Relaxed structures: Al2NP

In Al2NP, one N atom in 7 was replaced by O or S. All runs used one cell of 28 atoms, in which the atoms and the lattice relaxed.

Al2NP (R3m), relaxed in PBEsol (GPAW):
{"group": "R3m", "cell": {"a": 3.457, "c": 17.435}, "sites": [["Al", "3a", 0, 0, 0.5124], ["Al", "3a", 0, 0, 0.9846], ["N", "3a", 0, 0, 0.8752], ["P", "3a", 0, 0, 0.3779]]}

Al2NP (R3m), relaxed in LDA (CP2K):
{"group": "R3m", "cell": {"a": 3.427, "c": 17.242}, "sites": [["Al", "3a", 0, 0, 0.0153], ["Al", "3a", 0, 0, 0.4876], ["N", "3a", 0, 0, 0.1245], ["P", "3a", 0, 0, 0.6225]]}

O substituting for N in Al2NP (R3m), 1 in 7, relaxed in r2SCAN (VASP) (doubtful: the result may have an error that comes from the set-up or the analysis):
28
Lattice="0.9339 5.737 -5.3004 -4.994 5.7271 1.6935 4.0668 5.7285 3.5883" pbc="T T T"
Al 0.018 8.376 -3.382
Al -3.047 8.374 -1.858
P -1.036 4.941 -1.807
Al 0.993 5.944 -1.754
Al 3.011 8.409 -1.827
P -3.023 10.687 -1.835
P 2.991 10.783 -1.772
Al -0.991 11.689 -1.792
N -0.955 13.593 -1.799
N 0.963 7.847 -1.711
P 1.988 4.948 0.014
Al -2.021 5.95 -0.037
N -2.035 7.84 -0.015
Al -0.1 8.372 -0.037
P 0.005 10.705 -0.025
Al 2.02 11.719 0.03
N 2.059 13.605 0.037
Al 0.025 0.308 0.056
O 0.331 2.045 0.564
Al 2.757 8.414 1.317
N -1.036 13.615 1.543
P -0.978 4.957 1.716
N 0.893 7.894 1.654
Al -1.011 11.723 1.712
Al 1.025 6.005 1.757
Al -2.876 8.358 1.832
Al 0.06 8.418 3.51
P 0 10.776 3.514

O substituting for N in Al2NP (R3m), 1 in 7, relaxed in PBEsol (GPAW) (doubtful: the result may have an error that comes from the set-up or the analysis):
28
Lattice="0.9411 5.754 -5.2953 -4.9968 5.749 1.7035 4.0743 5.759 3.5954" pbc="T T T"
Al 0.007 8.39 -3.396
P -1.01 4.982 -1.769
Al -3.044 8.37 -1.823
Al 3.01 8.438 -1.837
P -2.988 10.69 -1.787
Al -0.966 11.735 -1.768
N -0.95 13.651 -1.78
Al 1.027 5.981 -1.743
N 0.981 7.891 -1.718
P 3.015 10.824 -1.747
P 1.995 4.962 0.035
Al -2.034 5.979 -0.007
N -2.041 7.88 -0.002
Al -0.101 8.39 -0.042
P 0.031 10.727 -0.001
N 2.059 13.676 0.04
Al 0.056 0.268 0.101
Al 2.038 11.777 0.057
O 0.305 2.054 0.503
Al 2.685 8.565 1.202
N -1.044 13.677 1.583
P -0.973 4.966 1.73
N 0.916 7.935 1.671
Al -1.003 11.77 1.719
Al 1.025 6.033 1.775
Al -2.872 8.382 1.83
P -0.004 10.813 3.532
Al 0.074 8.443 3.551

S substituting for N in Al2NP (R3m), 1 in 7, relaxed in r2SCAN (VASP):
{"group": "R3", "cell": {"a": 9.332, "c": 17.429}, "sites": [["Al", "3a", 0, 0, 0.0052], ["Al", "3a", 0, 0, 0.5128], ["Al", "9b", 0.0424, 0.2371, 0.1796], ["Al", "9b", 0.0484, 0.2377, 0.6519], ["Al", "9b", 0.106, 0.7226, 0.5074], ["Al", "9b", 0.1437, 0.7113, 0.9836], ["N", "9b", 0.0494, 0.2302, 0.5429], ["N", "9b", 0.141, 0.7048, 0.8745], ["P", "3a", 0, 0, 0.3767], ["P", "9b", 0.0509, 0.2485, 0.0455], ["P", "9b", 0.1415, 0.7148, 0.3752], ["S", "3a", 0, 0, 0.8738]]}

S substituting for N in Al2NP (R3m), 1 in 7, relaxed in PBEsol (GPAW):
{"group": "R3", "cell": {"a": 9.332, "c": 17.482}, "sites": [["Al", "3a", 0, 0, 0.4868], ["Al", "3a", 0, 0, 0.995], ["Al", "9b", 0.0441, 0.8101, 0.6833], ["Al", "9b", 0.0498, 0.6107, 0.8258], ["Al", "9b", 0.1382, 0.4295, 0.4866], ["Al", "9b", 0.1434, 0.4283, 0.015], ["N", "9b", 0.0384, 0.8085, 0.7927], ["N", "9b", 0.1509, 0.4364, 0.1243], ["P", "3a", 0, 0, 0.6226], ["P", "9b", 0.0479, 0.8086, 0.2912], ["P", "9b", 0.1358, 0.4173, 0.6207], ["S", "3a", 0, 0, 0.1269]]}

S substituting for N in Al2NP (R3m), 1 in 7, relaxed in LDA (CP2K):
{"group": "R3", "cell": {"a": 9.228, "c": 17.288}, "sites": [["Al", "3a", 0, 0, 0.4873], ["Al", "3a", 0, 0, 0.9946], ["Al", "9b", 0.0435, 0.8093, 0.683], ["Al", "9b", 0.0502, 0.6104, 0.826], ["Al", "9b", 0.1381, 0.4297, 0.4871], ["Al", "9b", 0.1437, 0.4282, 0.0148], ["N", "9b", 0.0379, 0.8078, 0.7924], ["N", "9b", 0.1503, 0.4362, 0.1241], ["P", "3a", 0, 0, 0.6229], ["P", "9b", 0.0482, 0.8094, 0.2911], ["P", "9b", 0.136, 0.4175, 0.621], ["S", "3a", 0, 0, 0.1265]]}
